Relaxed structures: Cu2GeS3

In Cu2GeS3, one Ge atom in 5 was replaced by Zn, As or Se. All runs used one cell of 30 atoms, in which the atoms and the lattice relaxed.

Cu2GeS3 (Imm2), relaxed in HSE12s:
{"group": "Imm2", "cell": {"a": 3.716, "b": 11.2, "c": 5.405}, "sites": [["Cu", "4d", 0, 0.3339, 0.0007], ["Ge", "2a", 0, 0, 0.0335], ["S", "2b", 0, 0.5, 0.2715], ["S", "4d", 0, 0.1645, 0.2477]]}

Zn substituting for Ge in Cu2GeS3 (Imm2), 1 in 5, relaxed in r2SCAN:
30
Lattice="-5.5283 -5.5701 -2.6637 -5.5283 5.5701 -2.6637 7.3735 0 -5.3327" pbc="T T T"
S -1.778 0 -9.356
Cu -1.806 -1.877 -8.02
Cu -1.806 1.877 -8.02
S -3.67 -1.859 -6.73
S 0.028 -1.879 -6.677
S 3.694 -1.855 -6.69
S -3.67 1.859 -6.73
S 0.028 1.879 -6.677
S 3.694 1.855 -6.69
Ge -7.418 0 -5.453
Ge -3.683 0 -5.511
Ge 0.006 0 -5.487
Ge 3.729 0 -5.439
Cu -3.727 -3.675 -5.347
Cu -0.028 -3.712 -5.327
Cu -3.727 3.675 -5.347
Cu -0.028 3.712 -5.327
S -5.513 0 -4.071
S -5.534 -3.664 -4.034
S -1.881 -3.71 -4.03
S -1.849 0 -4.037
S 1.833 0 -4.037
S 5.477 0 -4.025
S -5.534 3.664 -4.034
S -1.881 3.71 -4.03
Cu -5.515 -1.887 -2.68
Cu -1.824 -1.903 -2.66
Cu -5.515 1.887 -2.68
Cu -1.824 1.903 -2.66
Zn 0.003 0 -0.149

Zn substituting for Ge in Cu2GeS3 (Imm2), 1 in 5, relaxed in PBEsol:
30
Lattice="-5.5067 -5.5312 -2.6359 -5.5067 5.5312 -2.6359 7.3452 0 -5.278" pbc="T T T"
S -1.792 0 -9.237
Cu -1.8 -1.86 -7.933
Cu -1.8 1.86 -7.933
S -3.656 -1.87 -6.671
S -3.656 1.87 -6.671
S 0.028 -1.89 -6.625
S 3.679 -1.866 -6.638
S 0.028 1.89 -6.625
S 3.679 1.866 -6.638
Ge -7.392 0 -5.395
Ge -3.668 0 -5.444
Ge 0.005 0 -5.427
Ge 3.716 0 -5.383
Cu -3.709 -3.658 -5.297
Cu -0.023 -3.688 -5.272
Cu -3.709 3.658 -5.297
Cu -0.023 3.688 -5.272
S -1.871 -3.662 -4.004
S -5.512 -3.634 -3.999
S -5.499 0 -3.992
S -1.841 0 -3.957
S 1.83 0 -3.964
S 5.476 0 -3.962
S -5.512 3.634 -3.999
S -1.871 3.662 -4.004
Cu -5.495 -1.861 -2.66
Cu -5.495 1.861 -2.66
Cu -1.819 -1.877 -2.642
Cu -1.819 1.877 -2.642
Zn 0.003 0 -0.14

Zn substituting for Ge in Cu2GeS3 (Imm2), 1 in 5, relaxed in HSE06:
30
Lattice="-5.4998 -5.6187 -2.7111 -5.4998 5.6187 -2.7111 7.3376 0 -5.4319" pbc="T T T"
S -1.744 0 -9.549
Cu -1.79 -1.89 -8.176
Cu -1.79 1.89 -8.176
S 0.035 -1.871 -6.772
S -3.655 -1.847 -6.839
S 3.694 -1.84 -6.789
S -3.655 1.847 -6.839
S 3.694 1.84 -6.789
S 0.035 1.871 -6.772
Ge -3.662 0 -5.637
Ge 0.009 0 -5.608
Ge -7.377 0 -5.548
Ge 3.709 0 -5.542
Cu -0.051 -3.753 -5.425
Cu -3.713 -3.688 -5.442
Cu -3.713 3.688 -5.442
Cu -0.051 3.753 -5.425
S -5.472 0 -4.208
S -1.835 0 -4.184
S 1.82 0 -4.169
S -1.891 -3.769 -4.073
S -5.499 -3.698 -4.085
S 5.422 0 -4.124
S -5.499 3.698 -4.085
S -1.891 3.769 -4.073
Cu -1.802 -1.951 -2.692
Cu -5.478 -1.931 -2.706
Cu -5.478 1.931 -2.706
Cu -1.802 1.951 -2.692
Zn -0.001 0 -0.154

As substituting for Ge in Cu2GeS3 (Imm2), 1 in 5, relaxed in r2SCAN:
30
Lattice="-5.7324 -5.5259 -2.6194 -5.7324 5.5259 -2.6194 7.6487 0 -5.251" pbc="T T T"
As -3.81 0 -10.409
S -1.55 0 -9.186
Cu -1.867 -1.867 -7.876
Cu -1.867 1.867 -7.876
S -3.806 -1.855 -6.661
S -3.806 1.855 -6.661
S 0.037 -1.874 -6.614
S 3.795 -1.845 -6.623
S 3.795 1.845 -6.623
S 0.037 1.874 -6.614
Ge -7.525 0 -5.388
Ge -3.777 0 -5.448
Ge -0.023 0 -5.432
Ge 3.686 0 -5.384
Cu -3.816 -3.667 -5.229
Cu -0.032 -3.671 -5.234
Cu -3.816 3.667 -5.229
Cu -0.032 3.671 -5.234
S -5.731 -3.749 -3.977
S -5.625 0 -4.021
S -1.911 0 -4.02
S 1.809 0 -3.994
S -5.731 3.749 -3.977
S -1.914 -3.644 -3.948
S 5.36 0 -3.938
S -1.914 3.644 -3.948
Cu -5.731 -1.9 -2.658
Cu -5.731 1.9 -2.658
Cu -1.916 -1.817 -2.577
Cu -1.916 1.817 -2.577

As substituting for Ge in Cu2GeS3 (Imm2), 1 in 5, relaxed in PBEsol:
30
Lattice="-5.704 -5.4956 -2.5885 -5.704 5.4956 -2.5885 7.611 0 -5.1894" pbc="T T T"
As -3.792 0 -10.279
S -1.575 0 -9.065
Cu -1.866 -1.849 -7.78
Cu -1.866 1.849 -7.78
S -3.79 -1.867 -6.592
S 0.034 -1.883 -6.554
S 3.781 -1.858 -6.559
S -3.79 1.867 -6.592
S 0.034 1.883 -6.554
S 3.781 1.858 -6.559
Ge -3.761 0 -5.374
Ge -0.022 0 -5.364
Ge -7.489 0 -5.33
Ge 3.671 0 -5.323
Cu -0.026 -3.654 -5.173
Cu -3.797 -3.649 -5.169
Cu -3.797 3.649 -5.169
Cu -0.026 3.654 -5.173
S -5.701 -3.706 -3.943
S -1.905 -3.601 -3.921
S -5.61 0 -3.939
S -1.901 0 -3.937
S 1.811 0 -3.914
S 5.371 0 -3.877
S -1.905 3.601 -3.921
S -5.701 3.706 -3.943
Cu -5.704 -1.879 -2.627
Cu -5.704 1.879 -2.627
Cu -1.904 -1.804 -2.548
Cu -1.904 1.804 -2.548

As substituting for Ge in Cu2GeS3 (Imm2), 1 in 5, relaxed in HSE06:
30
Lattice="-5.7449 -5.5579 -2.6441 -5.7449 5.5579 -2.6441 7.6721 0 -5.3153" pbc="T T T"
As -3.8 0 -10.533
S -1.574 0 -9.358
Cu -1.871 -1.867 -7.968
Cu -1.871 1.867 -7.968
S 0.03 -1.858 -6.674
S -3.81 -1.848 -6.709
S 3.798 -1.833 -6.678
S -3.81 1.848 -6.709
S 3.798 1.833 -6.678
S 0.03 1.858 -6.674
Ge -7.528 0 -5.455
Ge -3.781 0 -5.519
Ge -0.024 0 -5.503
Ge 3.694 0 -5.452
Cu -3.811 -3.688 -5.266
Cu -0.029 -3.699 -5.298
Cu -3.811 3.688 -5.266
Cu -0.029 3.699 -5.298
S -5.628 0 -4.106
S -1.913 0 -4.114
S 1.806 0 -4.084
S -5.732 -3.801 -3.988
S -1.897 -3.681 -3.968
S 5.386 0 -4.032
S -1.897 3.681 -3.968
S -5.732 3.801 -3.988
Cu -5.75 -1.915 -2.675
Cu -5.75 1.915 -2.675
Cu -1.92 -1.829 -2.576
Cu -1.92 1.829 -2.576

Se substituting for Ge in Cu2GeS3 (Imm2), 1 in 5, relaxed in r2SCAN:
30
Lattice="-5.6888 -5.5263 -2.6667 -5.6888 5.5263 -2.6667 7.5873 0 -5.3379" pbc="T T T"
S -1.515 0 -9.173
Cu -1.834 -1.884 -7.979
Cu -1.834 1.884 -7.979
S -3.782 -1.837 -6.765
S -3.782 1.837 -6.765
S 0.057 -1.897 -6.679
S 3.789 -1.838 -6.694
S 3.789 1.838 -6.694
S 0.057 1.897 -6.679
Ge -3.76 0 -5.53
Ge 0.005 0 -5.533
Cu -3.764 -3.647 -5.381
Ge -7.556 0 -5.4
Ge 3.731 0 -5.431
Cu -3.764 3.647 -5.381
Cu -0.066 -3.68 -5.28
Cu -0.066 3.68 -5.28
S -5.697 -3.679 -4.173
S -5.697 3.679 -4.173
S -5.59 0 -4.078
S -1.888 0 -4.107
S 1.815 0 -4.071
S -1.951 -3.677 -3.984
S -1.951 3.677 -3.984
S 5.302 0 -3.88
Cu -5.666 -1.91 -2.702
Cu -1.948 -1.831 -2.683
Cu -1.948 1.831 -2.683
Cu -5.666 1.91 -2.702
Se 0.009 0 -0.272

Se substituting for Ge in Cu2GeS3 (Imm2), 1 in 5, relaxed in PBEsol:
30
Lattice="-5.6571 -5.4947 -2.6388 -5.6571 5.4947 -2.6388 7.5415 0 -5.2748" pbc="T T T"
S -1.543 0 -9.059
Cu -1.835 -1.878 -7.881
Cu -1.835 1.878 -7.881
S -3.767 -1.85 -6.698
S -3.767 1.85 -6.698
S 0.05 -1.906 -6.622
S 3.765 -1.852 -6.639
S 0.05 1.906 -6.622
S 3.765 1.852 -6.639
Ge -3.742 0 -5.461
Ge 0.003 0 -5.468
Ge -7.514 0 -5.354
Ge 3.712 0 -5.381
Cu -3.758 -3.636 -5.32
Cu -3.758 3.636 -5.32
Cu -0.057 -3.662 -5.223
Cu -0.057 3.662 -5.223
S -5.671 -3.64 -4.119
S -5.671 3.64 -4.119
S -1.939 -3.637 -3.968
S -5.579 0 -4.001
S -1.877 0 -4.028
S 1.817 0 -3.996
S -1.939 3.637 -3.968
S 5.323 0 -3.842
Cu -5.639 -1.882 -2.673
Cu -1.929 -1.818 -2.659
Cu -1.929 1.818 -2.659
Cu -5.639 1.882 -2.673
Se 0.027 0 -0.223

Se substituting for Ge in Cu2GeS3 (Imm2), 1 in 5, relaxed in HSE06:
30
Lattice="-5.7405 -5.5505 -2.674 -5.7405 5.5505 -2.674 7.6541 0 -5.3484" pbc="T T T"
S -1.539 0 -9.322
Cu -1.864 -1.866 -8.008
Cu -1.864 1.866 -8.008
S -3.826 -1.838 -6.759
S -3.826 1.838 -6.759
S 0.038 -1.87 -6.701
S 3.805 -1.833 -6.705
S 3.805 1.833 -6.705
S 0.038 1.87 -6.701
Ge -3.788 0 -5.566
Ge -0.014 0 -5.561
Ge -7.557 0 -5.456
Ge 3.703 0 -5.489
Cu -3.789 -3.684 -5.36
Cu -3.789 3.684 -5.36
Cu -0.062 -3.714 -5.324
Cu -0.062 3.714 -5.324
S -1.908 0 -4.168
S -5.747 -3.792 -4.079
S -5.622 0 -4.132
S 1.808 0 -4.124
S -5.747 3.792 -4.079
S -1.928 -3.699 -3.978
S 5.351 0 -4.01
S -1.928 3.699 -3.978
Cu -5.725 -1.906 -2.7
Cu -1.955 -1.817 -2.66
Cu -1.955 1.817 -2.66
Cu -5.725 1.906 -2.7
Se 0.004 0 -0.094

Se substituting for Ge in Cu2GeS3 (Imm2), 1 in 5, relaxed in HSE12s:
30
Lattice="-5.7461 -5.558 -2.6795 -5.7461 5.558 -2.6795 7.6642 0 -5.3648" pbc="T T T"
S -1.541 0 -9.395
Cu -1.868 -1.863 -8.037
Cu -1.868 1.863 -8.037
S -3.828 -1.831 -6.765
S -3.828 1.831 -6.765
S 0.032 -1.854 -6.717
S 3.804 -1.823 -6.719
S 3.804 1.823 -6.719
S 0.032 1.854 -6.717
Ge -3.788 0 -5.585
Ge -0.018 0 -5.579
Ge -7.546 0 -5.481
Ge 3.695 0 -5.514
Cu -3.78 -3.693 -5.365
Cu -3.78 3.693 -5.365
Cu -0.057 -3.718 -5.347
Cu -0.057 3.718 -5.347
S -5.62 0 -4.165
S -1.91 0 -4.201
S 1.804 0 -4.158
S -5.748 -3.828 -4.052
S 5.352 0 -4.059
S -5.748 3.828 -4.052
S -1.914 -3.711 -3.977
S -1.914 3.711 -3.977
Cu -5.737 -1.903 -2.701
Cu -1.958 -1.816 -2.657
Cu -1.958 1.816 -2.657
Cu -5.737 1.903 -2.701
Se 0.004 0 -0.053
